Orthorhombic BaZnGa2 from first principles

This crystal was derived from BaCuGa2 (Cmcm) by replacing Cu by Zn.

Structure relaxed by r2SCAN in a DFT program. Relaxed separately: the hybrid HSE12s, PBEsol and the machine-learned potential PET-OMAD-S.

Computing times, on virtual CPUs of a shared AMD EPYC server
Method | k-points | One run
r2SCAN | 10×10×5 | 1.9 min on 1 CPU
PBEsol | 10×10×5 | 74 s on 1 CPU
r2SCAN+SOC | 10×10×5 | 3.1 min on 4 CPUs
HSE12s | 8×8×4 | 64 s on 8 CPUs
PET-OMAD-S | n/a | under 1 s on 1 CPU
One run is the wall time to compute the 8-atom cell from scratch, at fixed geometry with those k-points, plus any analysis of its bands, orbitals and charges, which differs between methods.

HSE12s tends to make a metal's bands too wide and its moments too large, so a GGA is often nearer to measurement. HSE12s is a refit of the screened hybrid HSE06, with more exact exchange of half the range. The density of states is a broadened average over interpolated bands, and can be 20% or more from the value at the Fermi level itself.

data_BaZnGa2
_symmetry_space_group_name_H-M 'Cmcm'
_symmetry_Int_Tables_number 63
_cell_length_a 4.233
_cell_length_b 12.812
_cell_length_c 7.125
_cell_angle_alpha 90
_cell_angle_beta 90
_cell_angle_gamma 90
loop_
_atom_site_label
_atom_site_fract_x
_atom_site_fract_y
_atom_site_fract_z
Zn1 0 0.2263 0.25
Ga1 0 0.6699 0.0643
Ba1 0 0.0527 0.75

Property | r2SCAN | HSE12s | PBEsol | PET-OMAD-S
Formation energy (eV/atom) | −0.415 | n/a | −0.376 | −0.358
Volume per atom (Å³) | 24.15 | 24.94 | 23.24 | 23.36
Bulk modulus (GPa) | 44 | n/a | 45 | 41
Density of states at E_F (states/eV per atom) | 0.30 | 0.26 | 0.35 | n/a
Shear modulus (GPa) | 21 | n/a | 22 | 19
Debye temperature from elasticity (K) | 216 | n/a | 221 | 207
Highest phonon at Γ (cm⁻¹) | n/a | n/a | 204 | 195

It has no band gap in r2SCAN, and the states at the Fermi level are mainly Ga p. It has none in HSE12s either.

At 0 K, PBEsol finds no imaginary vibration at the zone centre.